Relaxed structures: Pb2SSe

In a sheet of Pb2SSe, every Pb atom was replaced by Cd or Sn. Each began in the structure of Pb2SSe, and the atoms and the in-plane lattice relaxed within its symmetry.

A sheet of Sn2SSe, held on the lattice of Pb2SSe, relaxed in PBEsol (GPAW):
4
Lattice="0 -4.2547 0 4.2493 0 0 0 0 15.9545" pbc="T T F"
Sn 3.187 -0.449 6.611
S 1.062 -2.22 6.785
Sn 1.062 -2.414 9.331
Se 3.187 -0.122 9.271
